Computed properties of CaZr2Ir2 (I4/mmm)

CaZr2Ir2 was built from CaHf2Ir2 (I4/mmm) by replacing Hf by Zr.

The geometry is from r2SCAN (our DFT code, 500 eV cutoff) under symmetry constraints. Values from the hybrid HSE06 (our DFT code), PBEsol (our DFT code) and the machine-learned potential PET-OMAD-S follow a separate relaxation.

Computing times, on virtual CPUs of a shared AMD EPYC server
Method | k-points | One run
r2SCAN (our DFT code) | 9×9×9 | 50 s on 1 CPU
r2SCAN (VASP) | 9×9×9 | not given
PBEsol (our DFT code) | 9×9×9 | 38 s on 1 CPU
mBEEF (VASP) | 9×9×9 | not given
LAK (VASP) | 9×9×9 | not given
HSE06 (our DFT code) | 7×7×7 | 35 s on 4 CPUs
PET-OMAD-S | n/a | under 1 s on 1 CPU
One run is the wall time to compute the 5-atom cell from scratch, at fixed geometry with those k-points, plus any analysis of its bands, orbitals and charges, which differs between methods.

HSE06 tends to make a metal's bands too wide and its moments too large, so a GGA is often nearer to measurement. The density of states is a broadened average over interpolated bands, and can be 20% or more from the value at the Fermi level itself.

{"space_group": "I4/mmm (No. 139)", "abc_angstrom": [4.51, 4.51, 11.023], "angles": [90, 90, 90], "sites": [["Ca", "2a", 0, 0, 0], ["Zr", "4d", 0, 0.5, 0.25], ["Ir", "4e", 0, 0, 0.3839]]}

Property | r2SCAN | HSE06 | PBEsol | PET-OMAD-S
Formation energy (eV/atom) | −0.779 | −0.781 | −0.641 | −0.657
Volume per atom (Å³) | 22.42 | 22.32 | 21.92 | 21.88
Bulk modulus (GPa) | n/a | 126 | 127 | 123
Density of states at E_F (states/eV per atom) | 0.70 | 0.54 | 0.71 | n/a
Shear modulus (GPa) | n/a | 33 | 34 | 35
Debye temperature from elasticity (K) | n/a | 227 | 232 | 233
Highest phonon at Γ (cm⁻¹) | 234 | 240 | 238 | 238

It has no band gap in r2SCAN. It has none in HSE06 either.

At 0 K, r2SCAN finds no imaginary vibration at the zone centre.